Relaxed structures: PbGeO2

Sheets with different numbers of (010) layers were taken from layered PbGeO2, stacked as in the bulk. Indices refer to the conventional cell of the ordered crystal (Pc). Each sheet stands free in vacuum, and its atoms and in-plane lattice relaxed.

A sheet of PbGeO2 (Pc), 1 layer, relaxed in rev-vdW-DF2 (VASP):
8
Lattice="4.9657 0.0676 0 -0.1642 5.0694 0 0 0 15.7043" pbc="T T F"
Pb 3.624 5.076 6.456
Ge 1.18 2.396 6.696
O 4.304 2.209 7.081
O 1.682 0.609 7.257
O 1.6 3.144 8.448
O 4.222 4.744 8.623
Ge 1.098 4.93 9.009
Pb 3.706 2.542 9.248

A sheet of PbGeO2 (Pc), 2 layers, relaxed in rev-vdW-DF2 (VASP):
16
Lattice="4.9602 0.0429 0 -0.1889 5.1027 0 0 0 21.2241" pbc="T T F"
Pb 3.587 5.089 6.405
Ge 1.168 2.406 6.615
O 4.296 2.185 6.994
O 1.681 0.625 7.204
O 1.587 3.184 8.356
O 4.198 4.739 8.579
Ge 1.081 4.951 8.942
Pb 3.67 2.527 9.173
Pb 3.576 5.079 12.052
Ge 1.176 2.399 12.282
O 4.292 2.188 12.646
O 1.681 0.632 12.869
O 1.587 3.177 14.02
O 4.201 4.736 14.23
Ge 1.074 4.957 14.609
Pb 3.681 2.537 14.819
